Relaxed structures from a DFT study of interstitial Mn in GaAs (F-43m)

They can include metastable forms and reference structures, such as a clean host or a free molecule. Learned potentials proposed many of the starting structures, and made any amorphous part.

A periodic cell (As27Ga27Mn, charge +3, atomic moments summing to 2.2 μB), relaxed in r2SCAN:
55
Lattice="-8.502 0 8.502 0 8.502 8.502 -8.502 8.502 0" pbc="T T T"
Ga -0.102 0.118 0.085
Ga -2.804 2.825 0.057
Ga -5.691 5.695 0.101
Ga -2.778 0.115 2.763
Ga -0.063 2.824 2.794
Ga -5.682 2.861 2.861
Ga -8.499 5.684 2.862
Ga -2.864 5.674 2.863
Ga -5.683 8.49 2.863
As -4.267 4.251 4.27
As -7.091 7.077 4.272
As -9.916 9.93 4.298
Ga -5.67 0.11 5.693
Ga -8.5 2.86 5.682
Ga -2.857 2.863 5.681
Ga -11.261 5.688 5.67
Ga -5.678 5.673 5.682
Ga -0.124 5.684 5.692
Ga -8.5 8.491 5.68
Ga -2.859 8.489 5.685
Ga -5.678 11.216 5.688
As -7.091 4.253 7.093
As -9.921 7.095 7.113
As -4.268 7.078 7.095
As -12.743 9.935 7.121
As -7.113 9.893 7.122
As -9.941 12.737 7.123
Ga -5.684 2.861 8.502
Ga -8.499 5.673 8.499
Ga -2.858 5.688 8.504
Ga -11.342 8.513 8.521
Ga -5.676 8.489 8.505
Ga -8.516 11.338 8.524
As -9.933 4.287 9.931
As -12.75 7.098 9.943
As -7.115 7.097 9.924
As -15.567 9.928 9.948
As -9.931 9.917 9.934
As -4.297 9.937 9.915
As -12.741 12.734 9.919
As -7.109 12.743 9.941
As -9.929 15.568 9.936
Ga -5.668 5.679 11.237
Ga -8.517 8.519 11.346
Ga -11.342 11.338 11.349
As -9.941 7.099 12.747
As -12.721 15.613 12.719
As -12.745 9.893 12.751
As -7.106 9.926 12.757
As -15.565 12.739 12.805
As -9.92 12.741 12.753
Mn -14.199 14.27 14.169
As -9.95 9.937 15.564
As -12.78 12.729 15.584
As -15.65 15.615 15.646

A periodic cell (As27Ga27Mn, charge +3, atomic moments summing to 3.8 μB), relaxed in r2SCAN:
55
Lattice="-8.502 0 8.502 0 8.502 8.502 -8.502 8.502 0" pbc="T T T"
Ga -0.087 0.104 0.086
Ga -2.79 2.8 0.071
Ga -5.688 5.688 0.109
Ga -2.771 0.105 2.77
Ga -0.073 2.799 2.786
Ga -5.677 2.862 2.857
Ga -8.503 5.686 2.859
Ga -2.861 5.675 2.863
Ga -5.687 8.495 2.864
As -4.265 4.251 4.27
As -7.092 7.075 4.272
As -9.921 9.924 4.295
Ga -5.682 0.127 5.683
Ga -8.506 2.861 5.685
Ga -2.853 2.86 5.68
Ga -11.257 5.685 5.676
Ga -5.68 5.672 5.683
Ga -0.108 5.688 5.689
Ga -8.499 8.497 5.678
Ga -2.862 8.495 5.687
Ga -5.679 11.249 5.681
As -7.093 4.251 7.097
As -9.918 7.102 7.116
As -4.267 7.074 7.096
As -12.745 9.937 7.119
As -7.111 9.904 7.114
As -9.941 12.74 7.117
Ga -5.684 2.86 8.508
Ga -8.5 5.676 8.501
Ga -2.855 5.685 8.506
Ga -11.341 8.52 8.523
Ga -5.675 8.497 8.499
Ga -8.516 11.342 8.519
As -9.932 4.284 9.932
As -12.748 7.103 9.948
As -7.113 7.102 9.918
As -15.569 9.923 9.943
As -9.932 9.927 9.933
As -4.294 9.926 9.923
As -12.748 12.739 9.921
As -7.113 12.741 9.945
As -9.929 15.566 9.933
Ga -5.673 5.686 11.254
Ga -8.522 8.521 11.341
Ga -11.346 11.342 11.348
As -9.944 7.103 12.749
As -7.117 9.938 12.747
As -15.621 12.713 12.747
As -12.72 15.627 12.726
As -12.75 9.901 12.753
As -9.919 12.741 12.752
Mn -14.19 14.236 14.175
As -9.941 9.925 15.57
As -12.746 12.718 15.622
As -15.641 15.624 15.646

A periodic cell (As27Ga27Mn, charge +1, atomic moments summing to 3.8 μB), relaxed in r2SCAN:
55
Lattice="-8.502 0 8.502 0 8.502 8.502 -8.502 8.502 0" pbc="T T T"
Ga -5.689 5.688 0.007
Ga -8.513 8.503 0.014
Ga -2.822 0.029 2.83
Ga -0.031 2.818 2.831
Ga -8.51 5.688 2.836
Ga -2.848 5.677 2.848
Ga -5.689 8.511 2.838
Ga -5.675 2.849 2.851
As -4.261 4.263 4.266
As -7.093 7.091 4.268
As -9.934 9.93 4.271
Ga -5.696 0.028 5.704
Ga -8.518 2.833 5.692
Ga -2.849 2.847 5.68
Ga -5.678 5.676 5.681
Ga -0.034 5.692 5.705
Ga -11.275 5.791 5.742
Ga -8.513 8.511 5.657
Ga -2.841 8.518 5.689
Ga -5.804 11.283 5.743
As -7.091 4.255 7.093
As -4.26 7.091 7.095
As -12.761 9.932 7.099
As -7.125 9.878 7.147
As -9.935 12.755 7.099
As -9.873 7.123 7.154
Ga -5.694 2.82 8.509
Ga -8.496 5.636 8.534
Ga -2.824 5.689 8.505
Ga -11.373 8.509 8.514
Ga -5.644 8.498 8.53
Ga -2.838 11.336 8.503
Ga -8.509 11.372 8.517
As -9.942 4.255 9.934
As -12.763 7.09 9.933
As -7.099 7.097 9.925
As -15.606 9.921 9.93
As -9.872 9.869 9.897
As -4.259 9.941 9.932
As -12.747 12.752 9.889
As -7.088 12.762 9.936
As -9.928 15.6 9.932
Ga -11.261 11.272 11.23
Ga -5.711 5.724 11.334
Ga -8.494 8.492 11.385
Mn -12.789 12.771 12.733
As -9.94 7.095 12.768
As -7.094 9.938 12.768
As -12.763 9.952 12.759
As -15.665 12.758 12.776
As -9.942 12.759 12.761
As -12.745 15.657 12.783
As -9.924 9.919 15.605
As -12.768 12.761 15.576
As -15.603 15.6 15.599

A periodic cell (As27Ga27Mn, charge -1, atomic moments summing to 2.4 μB), relaxed in r2SCAN:
55
Lattice="-8.502 0 8.502 0 8.502 8.502 -8.502 8.502 0" pbc="T T T"
Ga -5.699 5.709 0.035
Ga -2.821 0.009 2.829
Ga -8.49 11.353 2.862
As -4.244 4.253 4.246
As -7.062 7.103 4.228
As -9.913 9.918 4.253
Ga -8.529 8.452 5.645
Ga -5.665 0.009 5.672
Ga -5.659 5.683 5.661
Ga -0.026 5.694 5.694
Ga -11.327 11.338 5.668
Ga -5.831 11.266 5.849
As -7.069 4.246 7.07
As -9.93 7.023 7.062
As -4.228 7.104 7.065
As -12.738 9.911 7.079
As -9.906 12.746 7.087
As -7.151 9.81 7.164
Ga -8.511 0.044 8.492
Ga -8.494 5.643 8.509
Ga -5.639 8.447 8.544
Ga -11.333 8.464 8.475
Ga -14.144 11.335 8.487
Ga -8.497 11.332 8.505
Ga -11.307 14.173 8.479
As -9.927 4.242 9.929
As -12.757 7.111 9.93
As -9.855 9.846 9.865
As -4.247 9.92 9.919
As -15.586 9.954 9.912
As -12.702 12.749 9.869
As -7.085 12.753 9.913
As -9.908 15.608 9.905
As -7.046 7.013 9.955
Ga -11.229 11.287 11.227
Ga -11.332 5.685 11.332
Ga -8.469 8.458 11.342
Ga -14.142 8.566 11.332
Ga -5.668 11.337 11.329
Ga -8.485 14.178 11.306
Ga -14.122 14.122 11.377
As -7.076 9.911 12.747
As -12.714 10.014 12.688
As -9.87 12.755 12.699
As -9.93 7.106 12.763
As -15.649 12.783 12.82
As -12.751 15.641 12.755
Mn -12.927 12.611 12.951
Ga -11.351 8.569 14.128
Ga -8.492 11.34 14.144
Ga -11.358 14.143 14.143
As -9.929 9.96 15.575
As -15.599 15.619 15.594
As -12.828 12.812 15.653
Ga -11.371 11.365 16.988

A periodic cell (As27Ga27Mn, charge -3), relaxed in r2SCAN:
55
Lattice="-8.502 0 8.502 0 8.502 8.502 -8.502 8.502 0" pbc="T T T"
Ga -5.688 2.866 2.832
Ga -2.993 0.02 2.986
As -7.104 7.075 4.225
As -4.219 4.26 4.251
As -9.916 9.974 4.261
Ga -5.679 5.649 5.651
Ga -8.512 8.519 5.659
Ga -11.279 11.385 5.724
As -9.889 7.026 7.036
As -12.73 9.87 6.962
As -7.084 4.197 7.074
As -4.26 7.079 7.081
As -7.062 9.93 7.056
As -9.857 12.857 7.075
As -15.361 7.737 7.652
Ga -11.394 8.41 8.421
Ga -14.209 11.147 8.418
Ga -5.859 14.168 8.409
Ga -8.497 5.638 8.515
Ga -5.681 8.512 8.512
Ga -8.517 11.337 8.464
Ga -11.362 14.115 8.495
Ga -0.306 8.572 8.653
As -9.881 9.794 9.827
As -12.734 12.583 9.772
As -12.771 6.975 9.872
As -7.037 7.028 9.921
As -4.267 9.967 9.915
As -7.114 12.749 9.914
As -9.918 4.255 9.957
As -15.679 9.962 9.991
As -10.118 15.551 10.055
Ga -14.187 8.431 11.219
Ga -11.293 11.217 11.228
Ga -14.066 14.01 11.207
Ga -8.523 14.148 11.304
Ga -11.295 5.73 11.363
Ga -8.478 8.442 11.352
Ga -16.91 11.497 11.485
As -12.695 9.774 12.62
As -9.819 12.597 12.647
As -7.043 9.891 12.725
As -9.831 7.037 12.845
As -12.754 15.337 12.774
As -15.375 12.89 12.887
Ga -14.077 11.2 14.032
Ga -5.729 8.406 14.124
Ga -11.307 8.473 14.142
Ga -11.156 14.027 14.062
Ga -8.481 11.241 14.171
Ga -16.758 14.423 14.464
Mn -14.465 14.596 14.574
As -12.851 12.873 15.3
As -10.059 10.008 15.612
Ga -11.491 11.54 16.937

A periodic cell (As27Ga27Mn, charge -3, atomic moments summing to 2.3 μB), relaxed in r2SCAN:
55
Lattice="-8.502 0 8.502 0 8.502 8.502 -8.502 8.502 0" pbc="T T T"
Ga -2.822 0.041 2.819
Ga -8.428 5.702 2.791
Ga -8.492 11.37 2.896
As -4.244 4.281 4.233
As -7.059 7.157 4.218
As -9.91 9.913 4.26
Ga -5.643 0.07 5.637
Ga -8.483 2.897 5.6
Ga -2.82 2.852 5.662
Ga -5.655 5.721 5.654
Ga -8.612 8.361 5.663
Ga -6.027 11.12 5.948
As -10.017 6.908 7.038
As -4.223 7.162 7.033
As -7.061 4.273 7.059
As -12.724 9.93 7.083
As -9.89 12.775 7.066
As -7.282 9.667 7.271
Ga -2.789 5.72 8.42
Ga -8.5 0.111 8.493
Ga -5.605 2.885 8.486
Ga -8.49 5.641 8.532
Ga -14.186 5.771 8.514
Ga -11.306 8.448 8.454
Ga -8.51 11.344 8.515
Ga -2.906 11.376 8.475
Ga -5.658 8.367 8.606
As -12.619 12.776 9.803
As -9.943 4.225 9.93
As -12.757 7.149 9.927
As -9.83 9.835 9.857
As -4.263 9.915 9.896
As -15.565 10.015 9.922
As -7.059 12.794 9.867
As -9.89 15.646 9.886
As -6.976 6.879 10.049
Ga -11.2 11.317 11.209
Ga -11.324 5.702 11.322
Ga -8.42 8.422 11.308
Ga -14.114 8.61 11.35
Ga -5.664 11.358 11.304
Ga -13.926 13.948 11.52
As -12.644 10.031 12.641
As -9.829 12.801 12.637
As -9.92 7.132 12.745
As -7.083 9.939 12.713
As -12.727 15.707 12.75
As -15.691 12.767 12.884
Mn -13.029 12.355 13.169
Ga -11.463 14.021 14.029
Ga -11.326 8.611 14.102
Ga -8.53 5.739 14.193
As -9.928 10.029 15.549
As -15.594 15.688 15.575
As -12.953 12.74 15.689

A periodic cell (As27Ga27Mn, charge -3, atomic moments summing to 3.5 μB), relaxed in r2SCAN:
55
Lattice="-8.502 0 8.502 0 8.502 8.502 -8.502 8.502 0" pbc="T T T"
Ga -5.742 5.806 0.065
Ga -8.419 5.761 2.748
Ga -2.835 0.077 2.823
As -4.251 4.289 4.222
As -7.039 7.196 4.201
As -9.885 9.946 4.218
Ga -5.646 0.049 5.632
Ga -8.46 2.898 5.566
Ga -2.81 2.859 5.631
Ga -5.669 5.725 5.635
Ga -8.554 8.457 5.677
Ga -4.886 10.478 6.661
As -10.019 6.919 6.918
As -7.09 4.304 7.044
As -4.279 7.147 7.065
As -12.736 9.945 7.06
As -9.921 12.803 7.063
As -7.172 9.76 7.208
Ga -8.509 0.124 8.437
Ga -2.837 5.723 8.436
Ga -11.307 8.428 8.384
Ga -8.488 11.343 8.44
Ga -2.945 11.36 8.442
Ga -5.63 2.909 8.458
Ga -8.547 5.706 8.49
Ga -5.79 8.336 8.648
As -9.827 9.829 9.783
As -12.693 12.807 9.845
As -9.973 4.254 9.878
As -12.763 7.178 9.925
As -4.301 9.902 9.903
As -15.597 10.037 9.888
As -7.085 12.788 9.879
As -9.91 15.674 9.859
As -7.032 6.824 10.098
Ga -11.176 11.33 11.097
Ga -8.511 2.954 11.337
Ga -11.325 5.72 11.304
Ga -8.472 8.408 11.298
Ga -14.125 8.665 11.305
Ga -5.672 11.353 11.31
Ga -14.037 13.896 11.613
As -12.635 10.101 12.568
As -9.786 12.784 12.551
As -7.09 9.913 12.699
As -12.747 15.696 12.703
As -9.974 7.16 12.77
As -15.752 12.545 13.042
Mn -13.381 12.312 13.452
Ga -11.475 13.948 13.871
Ga -8.543 5.718 14.12
Ga -11.426 8.669 14.153
As -9.907 10.051 15.516
As -15.621 15.662 15.552
As -12.811 12.983 15.758

A periodic cell (As27Ga27Mn, charge +5), relaxed in r2SCAN:
55
Lattice="-8.502 0 8.502 0 8.502 8.502 -8.502 8.502 0" pbc="T T T"
Ga -0.132 0.168 0.121
Ga -2.796 2.839 0.07
Ga -5.719 5.733 0.188
Ga -2.74 0.165 2.729
Ga -0.083 2.823 2.773
Ga -5.665 2.85 2.88
Ga -8.489 5.695 2.875
Ga -2.868 5.655 2.872
Ga -5.694 8.489 2.876
As -4.271 4.255 4.277
As -7.084 7.076 4.279
As -9.91 9.934 4.319
Ga -11.179 5.732 5.646
Ga -5.679 0.104 5.676
Ga -8.486 2.85 5.694
Ga -2.874 2.854 5.669
Ga -5.68 5.665 5.683
Ga -0.173 5.724 5.701
Ga -8.488 8.488 5.669
Ga -2.872 8.492 5.697
Ga -5.692 11.2 5.674
As -7.087 4.252 7.089
As -9.905 7.116 7.138
As -4.273 7.076 7.086
As -12.74 9.915 7.125
As -7.119 9.9 7.125
As -9.946 12.721 7.127
Ga -5.694 2.853 8.486
Ga -8.491 5.655 8.492
Ga -2.87 5.701 8.492
Ga -11.332 8.523 8.534
Ga -5.662 8.492 8.49
Ga -8.517 11.331 8.523
As -9.933 4.307 9.931
As -7.133 7.12 9.903
As -9.932 9.934 9.93
As -4.311 9.942 9.909
As -12.737 12.719 9.918
As -9.928 15.544 9.937
As -12.729 7.115 9.962
As -15.548 9.934 9.954
As -7.12 12.717 9.957
Ga -5.662 5.726 11.184
Ga -8.532 8.528 11.329
Ga -11.342 11.328 11.346
As -9.956 7.119 12.732
As -12.744 9.904 12.747
As -7.12 9.916 12.742
As -9.912 12.718 12.743
As -15.541 12.772 12.824
As -12.762 15.513 12.777
Mn -14.174 14.153 14.191
As -12.822 12.781 15.543
As -9.957 9.944 15.551
As -15.588 15.511 15.6

A periodic cell (As27Ga27Mn, charge +5, atomic moments summing to 3.8 μB), relaxed in r2SCAN:
55
Lattice="-8.502 0 8.502 0 8.502 8.502 -8.502 8.502 0" pbc="T T T"
Ga -0.094 0.103 0.086
Ga -2.784 2.802 0.078
Ga -5.682 5.687 0.119
Ga -2.769 0.105 2.763
Ga -0.084 2.793 2.772
Ga -5.677 2.866 2.864
Ga -8.5 5.691 2.861
Ga -2.862 5.686 2.866
Ga -5.685 8.507 2.865
As -4.266 4.249 4.273
As -7.092 7.071 4.271
As -9.921 9.918 4.301
Ga -5.682 0.118 5.679
Ga -8.5 2.866 5.686
Ga -2.86 2.863 5.678
Ga -11.244 5.684 5.682
Ga -5.679 5.688 5.685
Ga -0.122 5.685 5.678
Ga -8.496 8.508 5.68
Ga -2.863 8.511 5.688
Ga -5.68 11.262 5.683
As -7.091 4.249 7.096
As -9.916 7.096 7.114
As -4.266 7.075 7.098
As -12.743 9.925 7.122
As -7.11 9.9 7.113
As -9.942 12.733 7.121
Ga -5.686 2.862 8.499
Ga -8.498 5.687 8.5
Ga -2.859 5.692 8.502
Ga -11.339 8.526 8.526
Ga -5.675 8.512 8.501
Ga -8.515 11.353 8.521
As -9.932 4.287 9.932
As -12.749 7.096 9.948
As -7.113 7.101 9.918
As -15.564 9.918 9.941
As -9.933 9.919 9.932
As -4.296 9.925 9.925
As -12.745 12.732 9.921
As -7.113 12.733 9.948
As -9.928 15.559 9.935
Ga -5.682 5.685 11.238
Ga -8.525 8.531 11.34
Ga -11.347 11.352 11.35
As -7.117 9.928 12.747
As -9.916 12.732 12.748
As -12.716 15.609 12.729
As -9.946 7.102 12.752
As -12.753 9.898 12.754
As -15.619 12.711 12.75
Mn -14.195 14.233 14.171
As -9.939 9.924 15.568
As -12.747 12.718 15.618
As -15.638 15.607 15.649

A periodic cell (As27Ga27Mn, charge -2, atomic moments summing to 1.8 μB), relaxed in r2SCAN:
55
Lattice="-8.502 0 8.502 0 8.502 8.502 -8.502 8.502 0" pbc="T T T"
Ga -0.245 0.107 0.144
Ga -2.832 0.04 2.807
As -7.093 7.083 4.237
As -9.904 9.961 4.244
As -4.241 4.251 4.254
Ga -5.673 5.66 5.658
Ga -8.494 8.522 5.657
Ga -11.329 11.339 5.698
Ga -8.435 14.303 5.933
As -12.757 9.847 7.006
As -7.077 4.223 7.074
As -9.894 7.076 7.058
As -4.259 7.086 7.081
As -7.066 9.949 7.055
As -9.922 12.763 7.107
Ga -14.179 11.236 8.444
Ga -11.402 2.956 8.469
Ga -2.867 5.628 8.493
Ga -8.48 5.673 8.491
Ga -11.363 8.45 8.466
Ga -5.674 8.522 8.489
Ga -8.512 11.321 8.503
Ga -5.837 14.17 8.521
As -12.727 12.638 9.839
As -9.924 4.298 9.924
As -12.779 7.026 9.89
As -7.047 7.072 9.914
As -9.888 9.82 9.897
As -15.642 9.952 9.949
As -4.26 9.97 9.893
As -7.117 12.716 9.96
As -10.001 15.541 9.968
Ga -14.068 14.116 11.235
Ga -14.188 8.478 11.28
Ga -11.294 11.264 11.285
Ga -8.504 14.143 11.337
Ga -8.478 2.923 11.37
Ga -11.319 5.717 11.373
Ga -8.45 8.459 11.384
Ga -5.689 11.321 11.368
As -12.737 9.87 12.696
As -9.85 12.656 12.702
As -15.472 12.814 12.712
As -12.635 15.521 12.653
As -9.859 7.063 12.839
As -6.998 9.836 12.8
Ga -14.128 11.305 14.096
Ga -11.212 14.121 14.081
Ga -11.334 8.497 14.159
Ga -8.454 11.266 14.157
Ga -14.129 16.795 14.163
Mn -14.529 14.318 14.454
As -12.76 12.852 15.444
As -10.007 9.998 15.584
As -15.602 15.964 15.91

A periodic cell (As27Ga27Mn, atomic moments summing to 3.1 μB), relaxed in r2SCAN:
55
Lattice="-8.502 0 8.502 0 8.502 8.502 -8.502 8.502 0" pbc="T T T"
Ga -2.855 2.847 0.014
Ga -2.828 0.032 2.837
Ga -5.681 2.844 2.844
Ga -0.013 2.845 2.858
Ga -2.85 5.683 2.851
As -4.263 4.258 4.266
As -7.088 7.095 4.252
As -9.927 9.932 4.27
Ga -5.691 0.032 5.695
Ga -8.509 2.846 5.672
Ga -2.843 2.846 5.683
Ga -11.35 5.703 5.673
Ga -5.676 5.684 5.68
Ga -8.537 8.475 5.655
Ga -8.52 14.184 5.714
Ga -5.8 11.306 5.797
As -7.087 4.257 7.091
As -9.936 7.06 7.095
As -4.247 7.095 7.093
As -7.135 9.842 7.141
As -12.76 9.932 7.098
As -9.922 12.75 7.106
Ga -8.513 0.037 8.515
Ga -5.669 2.845 8.511
Ga -8.515 5.647 8.517
Ga -11.378 8.475 8.492
Ga -5.65 8.476 8.54
Ga -8.516 11.329 8.515
Ga -11.31 14.186 8.507
Ga -5.716 14.185 8.525
As -9.939 4.256 9.943
As -12.778 7.093 9.941
As -7.092 7.061 9.938
As -9.89 9.839 9.894
As -4.261 9.931 9.933
As -15.596 9.952 9.933
As -7.104 12.748 9.925
As -12.723 12.765 9.891
As -9.92 15.619 9.925
Ga -11.225 11.31 11.23
Ga -8.504 14.186 11.313
Ga -5.674 5.7 11.351
Ga -14.178 8.545 11.353
Ga -8.49 8.476 11.38
As -9.886 12.765 12.724
As -9.937 7.094 12.781
As -7.096 9.931 12.765
As -12.763 10.008 12.765
As -15.635 12.764 12.803
Mn -12.765 12.766 12.761
As -12.768 15.688 12.763
Ga -11.351 8.546 14.179
As -9.93 9.953 15.6
As -12.81 12.765 15.637
As -15.605 15.618 15.608

A periodic cell (As27Ga27Mn, atomic moments summing to 4.3 μB), relaxed in r2SCAN:
55
Lattice="-8.502 0 8.502 0 8.502 8.502 -8.502 8.502 0" pbc="T T T"
Ga -2.832 0.041 2.829
Ga -0.024 2.838 2.849
Ga -5.686 2.858 2.84
Ga -8.53 5.697 2.837
Ga -2.849 5.689 2.843
As -4.268 4.272 4.262
As -7.101 7.105 4.263
As -9.937 9.933 4.271
Ga -5.693 0.04 5.693
Ga -8.523 2.852 5.674
Ga -2.85 2.853 5.679
Ga -5.685 5.69 5.682
Ga -0.025 5.681 5.689
Ga -11.283 5.795 5.742
Ga -8.527 8.509 5.669
Ga -5.811 11.209 5.791
As -7.096 4.262 7.093
As -9.877 7.12 7.149
As -4.265 7.105 7.094
As -12.759 9.934 7.097
As -9.934 12.765 7.097
As -7.18 9.847 7.198
Ga -8.519 0.025 8.507
Ga -5.678 2.84 8.509
Ga -8.488 5.65 8.543
Ga -14.191 5.698 8.496
Ga -2.837 5.684 8.503
Ga -11.359 8.508 8.5
Ga -8.516 11.366 8.514
Ga -5.665 8.476 8.551
As -9.826 9.842 9.85
As -9.94 4.263 9.932
As -12.767 7.106 9.927
As -15.607 9.94 9.926
As -4.272 9.944 9.924
As -12.724 12.737 9.9
As -7.101 12.779 9.926
As -9.936 15.614 9.919
As -7.064 7.052 9.964
Ga -11.231 11.204 11.216
Ga -14.187 8.535 11.346
Ga -8.476 8.473 11.365
Ga -14.162 14.179 11.374
As -9.965 12.756 12.749
As -9.934 7.102 12.762
As -7.101 9.942 12.756
As -12.766 9.988 12.763
As -15.638 12.736 12.802
Mn -12.742 12.705 12.782
As -12.746 15.673 12.781
Ga -11.355 8.528 14.174
As -9.936 9.94 15.592
As -12.78 12.758 15.559
As -15.611 15.613 15.591
Ga -11.354 11.355 17.002

A periodic cell (As27Ga27Mn, charge +2, atomic moments summing to 4.5 μB), relaxed in r2SCAN:
55
Lattice="-8.502 0 8.502 0 8.502 8.502 -8.502 8.502 0" pbc="T T T"
Ga -0.081 0.082 0.081
Ga -2.78 2.779 0.078
Ga -5.68 5.682 0.108
Ga -2.781 0.08 2.78
Ga -0.079 2.778 2.78
Ga -5.676 2.857 2.856
Ga -8.502 5.682 2.86
Ga -2.861 5.671 2.862
Ga -5.685 8.492 2.864
As -4.265 4.258 4.27
As -7.091 7.084 4.273
As -9.925 9.924 4.293
Ga -5.683 0.118 5.683
Ga -8.506 2.856 5.684
Ga -2.853 2.855 5.679
Ga -11.258 5.681 5.683
Ga -5.68 5.669 5.683
Ga -0.106 5.682 5.68
Ga -8.499 8.495 5.679
Ga -2.862 8.493 5.684
Ga -5.681 11.258 5.681
As -7.093 4.258 7.096
As -9.917 7.111 7.119
As -4.268 7.084 7.094
As -12.746 9.945 7.119
As -7.109 9.914 7.112
As -9.941 12.749 7.114
Ga -5.683 2.855 8.508
Ga -8.501 5.671 8.5
Ga -2.856 5.681 8.503
Ga -11.34 8.522 8.524
Ga -5.677 8.495 8.499
Ga -8.515 11.344 8.517
As -9.931 4.288 9.933
As -12.745 7.111 9.948
As -7.117 7.112 9.917
As -15.57 9.923 9.938
As -9.932 9.941 9.933
As -4.29 9.925 9.928
As -12.75 12.75 9.921
As -7.111 12.749 9.946
As -9.93 15.57 9.934
Ga -5.683 5.681 11.255
Ga -8.523 8.523 11.339
Ga -11.348 11.344 11.349
As -9.944 7.112 12.746
As -7.116 9.946 12.747
As -15.635 12.722 12.732
As -12.73 15.633 12.733
As -12.752 9.912 12.754
As -9.919 12.75 12.753
Mn -14.186 14.198 14.182
As -9.935 9.924 15.572
As -12.73 12.723 15.639
As -15.635 15.632 15.639

A periodic cell (As27Ga27Mn, charge +4, atomic moments summing to 1.4 μB), relaxed in r2SCAN:
55
Lattice="-8.502 0 8.502 0 8.502 8.502 -8.502 8.502 0" pbc="T T T"
Ga -2.805 2.837 0.049
Ga -0.113 0.154 0.112
Ga -5.692 5.676 0.14
Ga -2.759 0.152 2.741
Ga -0.074 2.821 2.791
Ga -5.68 2.864 2.867
Ga -8.503 5.683 2.866
Ga -2.859 5.678 2.866
Ga -5.687 8.495 2.863
As -4.268 4.255 4.274
As -7.095 7.072 4.274
As -9.92 9.938 4.315
Ga -5.682 0.114 5.68
Ga -8.486 2.859 5.678
Ga -2.87 2.858 5.686
Ga -11.235 5.675 5.672
Ga -5.678 5.684 5.684
Ga -0.123 5.68 5.697
Ga -8.504 8.492 5.676
Ga -2.853 8.492 5.687
Ga -5.68 11.2 5.686
As -7.089 4.254 7.094
As -9.925 7.091 7.117
As -4.263 7.075 7.095
As -12.749 9.923 7.122
As -7.121 9.884 7.121
As -9.943 12.732 7.119
Ga -5.678 2.86 8.496
Ga -8.495 5.68 8.499
Ga -2.859 5.682 8.5
Ga -11.344 8.516 8.522
Ga -5.67 8.499 8.501
Ga -8.517 11.338 8.519
As -9.932 4.294 9.928
As -7.111 7.102 9.918
As -9.933 9.914 9.932
As -4.309 9.951 9.909
As -12.738 12.733 9.917
As -9.93 15.557 9.933
As -12.75 7.095 9.953
As -15.551 9.944 9.954
As -7.126 12.732 9.957
Ga -5.668 5.684 11.227
Ga -8.52 8.522 11.339
Ga -11.343 11.335 11.346
As -7.112 9.925 12.742
As -12.724 15.572 12.742
As -9.932 7.094 12.751
As -12.744 9.886 12.753
As -15.545 12.74 12.812
As -9.917 12.728 12.752
Mn -14.203 14.279 14.16
As -9.946 9.945 15.551
As -12.826 12.76 15.554
As -15.616 15.567 15.644

A periodic cell (As27Ga27Mn, charge +4, atomic moments summing to 4.5 μB), relaxed in r2SCAN:
55
Lattice="-8.502 0 8.502 0 8.502 8.502 -8.502 8.502 0" pbc="T T T"
Ga -0.084 0.097 0.084
Ga -2.786 2.8 0.073
Ga -5.69 5.691 0.108
Ga -2.775 0.096 2.774
Ga -0.075 2.799 2.784
Ga -5.678 2.866 2.858
Ga -8.506 5.692 2.857
Ga -2.861 5.685 2.863
Ga -5.687 8.51 2.861
As -4.266 4.246 4.271
As -7.094 7.072 4.27
As -9.924 9.92 4.292
Ga -5.682 0.117 5.683
Ga -8.503 2.865 5.682
Ga -2.855 2.864 5.682
Ga -11.258 5.689 5.674
Ga -5.679 5.687 5.684
Ga -0.108 5.691 5.691
Ga -8.502 8.511 5.677
Ga -2.859 8.511 5.687
Ga -5.681 11.265 5.682
As -7.092 4.246 7.096
As -9.918 7.095 7.113
As -4.264 7.073 7.098
As -12.747 9.93 7.117
As -7.11 9.899 7.113
As -9.943 12.735 7.117
Ga -5.681 2.863 8.506
Ga -8.498 5.686 8.5
Ga -2.853 5.691 8.508
Ga -11.344 8.527 8.521
Ga -5.674 8.511 8.503
Ga -8.518 11.353 8.52
As -9.931 4.281 9.932
As -12.751 7.095 9.949
As -7.111 7.097 9.919
As -15.571 9.92 9.939
As -9.932 9.916 9.932
As -4.29 9.922 9.927
As -12.748 12.734 9.919
As -7.114 12.735 9.947
As -9.929 15.564 9.933
Ga -5.672 5.689 11.255
Ga -8.52 8.53 11.343
Ga -11.345 11.352 11.347
As -7.114 9.93 12.748
As -15.629 12.71 12.738
As -12.722 15.623 12.726
As -9.945 7.097 12.751
As -12.752 9.898 12.754
As -9.918 12.735 12.751
Mn -14.19 14.209 14.177
As -9.936 9.922 15.572
As -12.738 12.713 15.631
As -15.641 15.622 15.645

A periodic cell (As27Ga27Mn, charge +1, atomic moments summing to 3.7 μB), relaxed in r2SCAN:
55
Lattice="-8.502 0 8.502 0 8.502 8.502 -8.502 8.502 0" pbc="T T T"
Ga -2.823 2.815 0.007
Ga -5.661 5.655 0.009
Ga -2.81 5.648 2.84
Ga -8.497 11.326 2.849
As -4.227 4.219 4.239
As -7.029 7.103 4.232
As -9.925 9.909 4.25
Ga -5.584 5.647 5.659
Ga -8.515 8.531 5.682
Ga -2.819 8.469 5.674
Ga -11.325 11.324 5.681
Ga -5.668 11.333 5.681
Ga -8.494 14.151 5.679
Mn -8.459 5.667 5.767
As -7.064 4.171 7.062
As -4.239 7.075 7.099
As -12.759 9.915 7.084
As -7.076 9.911 7.1
As -9.91 12.737 7.093
As -9.979 7.131 7.163
Ga -5.664 8.488 8.505
Ga -8.497 11.33 8.508
Ga -11.323 14.153 8.502
Ga -8.488 16.969 8.51
Ga -8.498 5.668 8.555
Ga -11.397 8.574 8.594
Ga -14.134 11.304 8.557
As -9.908 4.228 9.921
As -12.748 7.059 9.943
As -7.067 7.073 9.929
As -15.6 9.906 9.926
As -4.242 9.901 9.917
As -7.067 12.73 9.926
As -12.745 12.761 9.933
As -9.922 15.575 9.924
As -9.889 9.921 9.954
Ga -8.496 8.463 11.346
Ga -14.108 8.561 11.303
Ga -11.359 11.319 11.322
Ga -5.654 11.313 11.334
Ga -8.486 14.166 11.3
Ga -11.335 16.992 11.338
Ga -14.171 14.154 11.353
As -7.05 9.864 12.734
As -9.908 7.058 12.761
As -12.73 9.917 12.791
As -15.584 12.738 12.765
As -9.888 12.701 12.785
As -12.748 15.578 12.752
Ga -8.481 11.187 14.167
Ga -11.374 14.175 14.191
Ga -14.16 16.971 14.188
As -9.921 9.875 15.609
As -12.745 12.733 15.606
As -15.577 15.56 15.598
